Relaxed structures: In2Ga2P3As

In In2Ga2P3As, a fraction x of the In atoms was replaced by Al. Every composition used one cell of 8 atoms with 2 of these sites, and the atoms and the lattice relaxed.

In2Ga2P3As (Amm2), relaxed in PBEsol (VASP):
{"group": "Amm2", "cell": {"a": 4.033, "b": 8.041, "c": 11.486}, "sites": [["As", "2b", 0.5, 0, 0.385], ["Ga", "2a", 0, 0, 0.5044], ["Ga", "2a", 0, 0, 0.9996], ["In", "4e", 0.5, 0.2452, 0.7477], ["P", "2b", 0.5, 0, 0.8859], ["P", "4d", 0, 0.2497, 0.1148]]}

In2Ga2P3As (Amm2), relaxed in PBE (GPAW):
{"group": "Amm2", "cell": {"a": 4.097, "b": 8.175, "c": 11.649}, "sites": [["As", "2b", 0.5, 0, 0.3841], ["Ga", "2a", 0, 0, 0.5043], ["Ga", "2a", 0, 0, 0.9996], ["In", "4e", 0.5, 0.2454, 0.7478], ["P", "2b", 0.5, 0, 0.8845], ["P", "4d", 0, 0.2497, 0.116]]}

In2Ga2P3As (Amm2), relaxed in r2SCAN (GPAW):
{"group": "Amm2", "cell": {"a": 4.051, "b": 8.082, "c": 11.538}, "sites": [["As", "2b", 0.5, 0, 0.3847], ["Ga", "2a", 0, 0, 0.5039], ["Ga", "2a", 0, 0, 0.9997], ["In", "4e", 0.5, 0.2457, 0.7479], ["P", "2b", 0.5, 0, 0.8851], ["P", "4d", 0, 0.2497, 0.1154]]}

AlInGa2P3As (Pm), relaxed in PBEsol (VASP):
{"group": "Pm", "cell": {"a": 6.873, "b": 3.965, "c": 6.884, "beta": 109.73}, "sites": [["Al", "1b", 0.5027, 0.5, 0.0083], ["As", "1b", 0.3907, 0.5, 0.631], ["Ga", "1a", 0.5035, 0, 0.4948], ["Ga", "1a", 0.999, 0, 0.9998], ["In", "1b", 0.9941, 0.5, 0.4965], ["P", "1a", 0.3746, 0, 0.125], ["P", "1a", 0.8649, 0, 0.6356], ["P", "1b", 0.8705, 0.5, 0.109]]}

AlInGa2P3As (Pm), relaxed in PBE (GPAW):
{"group": "Pm", "cell": {"a": 6.97, "b": 4.023, "c": 6.982, "beta": 109.59}, "sites": [["Al", "1b", 0.5029, 0.5, 0.0082], ["As", "1b", 0.3897, 0.5, 0.6323], ["Ga", "1a", 0.5034, 0, 0.4951], ["Ga", "1a", 0.9989, 0, 0.9996], ["In", "1b", 0.9943, 0.5, 0.4966], ["P", "1a", 0.3762, 0, 0.1235], ["P", "1a", 0.8662, 0, 0.6343], ["P", "1b", 0.8686, 0.5, 0.1104]]}

AlInGa2P3As (Pm), relaxed in r2SCAN (GPAW):
{"group": "Pm", "cell": {"a": 6.902, "b": 3.981, "c": 6.914, "beta": 109.65}, "sites": [["Al", "1b", 0.5026, 0.5, 0.0074], ["As", "1b", 0.39, 0.5, 0.6314], ["Ga", "1a", 0.5032, 0, 0.4955], ["Ga", "1a", 0.999, 0, 0.9998], ["In", "1b", 0.9946, 0.5, 0.4967], ["P", "1a", 0.3755, 0, 0.1243], ["P", "1a", 0.8656, 0, 0.635], ["P", "1b", 0.8694, 0.5, 0.1099]]}

AlInGa2P3As (Pm), relaxed in revPBE+D3(BJ) (CP2K):
{"group": "Pm", "cell": {"a": 6.836, "b": 3.941, "c": 6.854, "beta": 109.64}, "sites": [["Al", "1b", 0.5021, 0.5, 0.0114], ["As", "1b", 0.3941, 0.5, 0.6363], ["Ga", "1a", 0.5042, 0, 0.4952], ["Ga", "1a", 0.9961, 0, 0.9965], ["In", "1b", 0.997, 0.5, 0.4949], ["P", "1a", 0.3737, 0, 0.1247], ["P", "1a", 0.8655, 0, 0.6339], ["P", "1b", 0.8672, 0.5, 0.107]]}

Al2Ga2P3As (Amm2), relaxed in PBEsol (VASP):
{"group": "Amm2", "cell": {"a": 3.897, "b": 7.792, "c": 11.007}, "sites": [["Al", "4e", 0.5, 0.2446, 0.7477], ["As", "2b", 0.5, 0, 0.3744], ["Ga", "2a", 0, 0, 0.5045], ["Ga", "2a", 0, 0, 0], ["P", "2b", 0.5, 0, 0.8757], ["P", "4d", 0, 0.2498, 0.1249]]}

Al2Ga2P3As (Amm2), relaxed in PBE (GPAW):
{"group": "Amm2", "cell": {"a": 3.949, "b": 7.903, "c": 11.151}, "sites": [["Al", "4e", 0.5, 0.2445, 0.7478], ["As", "2b", 0.5, 0, 0.3731], ["Ga", "2a", 0, 0, 0.0001], ["Ga", "2a", 0, 0, 0.5042], ["P", "2b", 0.5, 0, 0.874], ["P", "4d", 0, 0.2499, 0.1266]]}

Al2Ga2P3As (Amm2), relaxed in r2SCAN (GPAW):
{"group": "Amm2", "cell": {"a": 3.912, "b": 7.827, "c": 11.048}, "sites": [["Al", "4e", 0.5, 0.245, 0.7479], ["As", "2b", 0.5, 0, 0.3739], ["Ga", "2a", 0, 0, 0], ["Ga", "2a", 0, 0, 0.5039], ["P", "2b", 0.5, 0, 0.8747], ["P", "4d", 0, 0.2499, 0.1258]]}
